Computed properties of Pb2Mo3C3Sn2 (P3m1)

This crystal was modelled from Ge2Si3C3Sn2 (P3m1; itself made from SiC by substitution) by replacing Si by Mo, then replacing Ge by Pb.

How was it computed?
rev-vdW-DF2: plane-wave DFT (VASP), gave the structure

Computing times, on virtual CPUs of a shared server
Method | k-points | One run
rev-vdW-DF2 (VASP) | 10×10×2 | not given
r2SCAN (GPAW) | 10×10×2 | 13 min on 8 CPUs
One run is the wall time to compute the 10-atom cell from scratch, at fixed geometry with those k-points, plus any analysis of its bands, orbitals and charges, which differs between methods.

A machine-learned potential finds that this structure, once disturbed, distorts and gains at least 30 meV per atom. The density of states is a broadened average over interpolated bands, and can be 20% or more from the value at the Fermi level itself. The formation energy's elemental references include diamond-cubic C.

What does the calculation predict?
Property | rev-vdW-DF2
Formation energy (eV/atom) | 0.457
Volume per atom (Å³) | 19.32
Density of states at E_F (states/eV per atom) | 0.49

It has no band gap in rev-vdW-DF2.

What is known of its stability?
In rev-vdW-DF2 it is unstable against its elements.

Where are the atoms?
data_Pb2Mo3C3Sn2
_symmetry_space_group_name_H-M 'P3m1'
_symmetry_Int_Tables_number 156
_cell_length_a 3.396
_cell_length_b 3.396
_cell_length_c 19.341
_cell_angle_alpha 90
_cell_angle_beta 90
_cell_angle_gamma 120
loop_
_atom_site_label
_atom_site_fract_x
_atom_site_fract_y
_atom_site_fract_z
C1 0.6667 0.3333 0.4219
C2 0 0 0.5347
C3 0.3333 0.6667 0.6627
Mo1 0 0 0.4205
Mo2 0.6667 0.3333 0.3135
Mo3 0.3333 0.6667 0.562
Pb1 0 0 0.8774
Pb2 0.3333 0.6667 0.1981
Sn1 0 0 0.7188
Sn2 0.3333 0.6667 0.0402